Relaxed structures: YPd2Bi

In YPd2Bi, a fraction x of the Y atoms was replaced by Ag. Every composition used one cell of 16 atoms with 4 of these sites, and the atoms and the lattice relaxed.

YPd2Bi (P4/mmm), relaxed in r2SCAN (VASP):
{"group": "P4/mmm", "cell": {"a": 3.639, "c": 6.432}, "sites": [["Bi", "1b", 0, 0, 0.5], ["Pd", "2h", 0.5, 0.5, 0.2297], ["Y", "1a", 0, 0, 0]]}

YPd2Bi (P4/mmm), relaxed in PBEsol (VASP):
{"group": "P4/mmm", "cell": {"a": 3.592, "c": 6.375}, "sites": [["Bi", "1b", 0, 0, 0.5], ["Pd", "2h", 0.5, 0.5, 0.2313], ["Y", "1a", 0, 0, 0]]}

Y3AgPd8Bi4 (I4/mmm), relaxed in PBEsol (VASP):
{"group": "I4/mmm", "cell": {"a": 7.061, "c": 12.713}, "sites": [["Ag", "2a", 0, 0, 0], ["Bi", "4d", 0, 0.5, 0.25], ["Bi", "4e", 0, 0, 0.24], ["Pd", "16m", 0.2438, 0.2438, 0.3826], ["Y", "2b", 0, 0, 0.5], ["Y", "4c", 0, 0.5, 0]]}

YAgPd4Bi2 (P4/mmm), relaxed in r2SCAN (VASP):
{"group": "P4/mmm", "cell": {"a": 4.91, "c": 6.537}, "sites": [["Ag", "1a", 0, 0, 0], ["Bi", "1b", 0, 0, 0.5], ["Bi", "1d", 0.5, 0.5, 0.5], ["Pd", "4i", 0, 0.5, 0.2382], ["Y", "1c", 0.5, 0.5, 0]]}

YAgPd4Bi2 (P4/mmm), relaxed in PBEsol (VASP):
{"group": "P4/mmm", "cell": {"a": 4.828, "c": 6.55}, "sites": [["Ag", "1a", 0, 0, 0], ["Bi", "1b", 0, 0, 0.5], ["Bi", "1d", 0.5, 0.5, 0.5], ["Pd", "4i", 0, 0.5, 0.2377], ["Y", "1c", 0.5, 0.5, 0]]}

YAg3Pd8Bi4 (I4/mmm), relaxed in PBEsol (VASP):
{"group": "I4/mmm", "cell": {"a": 6.833, "c": 12.62}, "sites": [["Ag", "2a", 0, 0, 0], ["Ag", "4c", 0, 0.5, 0], ["Bi", "4d", 0, 0.5, 0.25], ["Bi", "4e", 0, 0, 0.2518], ["Pd", "16m", 0.2428, 0.2428, 0.1171], ["Y", "2b", 0, 0, 0.5]]}

AgPd2Bi (P4/mmm), relaxed in r2SCAN (VASP):
{"group": "P4/mmm", "cell": {"a": 3.481, "c": 6.083}, "sites": [["Ag", "1a", 0, 0, 0], ["Bi", "1b", 0, 0, 0.5], ["Pd", "2h", 0.5, 0.5, 0.2388]]}

AgPd2Bi (P4/mmm), relaxed in PBEsol (VASP):
{"group": "P4/mmm", "cell": {"a": 3.447, "c": 6.002}, "sites": [["Ag", "1a", 0, 0, 0], ["Bi", "1b", 0, 0, 0.5], ["Pd", "2h", 0.5, 0.5, 0.2379]]}
